Relaxed structures: La2CuAl

A uniaxial stress strained La2CuAl along [001]. Positive strain is tensile. The atoms and the rest of the lattice relaxed, so that the only stress is the imposed one.

La2CuAl (P4/mmm), -0.5% uniaxial strain along [001], relaxed in PBE (VASP):
{"group": "P4/mmm", "cell": {"a": 3.675, "c": 7.693}, "sites": [["Al", "1d", 0.5, 0.5, 0.5], ["Cu", "1c", 0.5, 0.5, 0], ["La", "2g", 0, 0, 0.2411]]}

La2CuAl (P4/mmm), -1% uniaxial strain along [001], relaxed in PBE (VASP):
{"group": "P4/mmm", "cell": {"a": 3.682, "c": 7.654}, "sites": [["Al", "1d", 0.5, 0.5, 0.5], ["Cu", "1c", 0.5, 0.5, 0], ["La", "2g", 0, 0, 0.2411]]}

La2CuAl (P4/mmm), -1.5% uniaxial strain along [001], relaxed in PBE (VASP):
{"group": "P4/mmm", "cell": {"a": 3.689, "c": 7.616}, "sites": [["Al", "1d", 0.5, 0.5, 0.5], ["Cu", "1c", 0.5, 0.5, 0], ["La", "2g", 0, 0, 0.2411]]}

La2CuAl (P4/mmm), -1.5% uniaxial strain along [001], other dimensions held, relaxed in PBE (VASP):
{"group": "P4/mmm", "cell": {"a": 3.668, "c": 7.616}, "sites": [["Al", "1d", 0.5, 0.5, 0.5], ["Cu", "1c", 0.5, 0.5, 0], ["La", "2g", 0, 0, 0.2409]]}
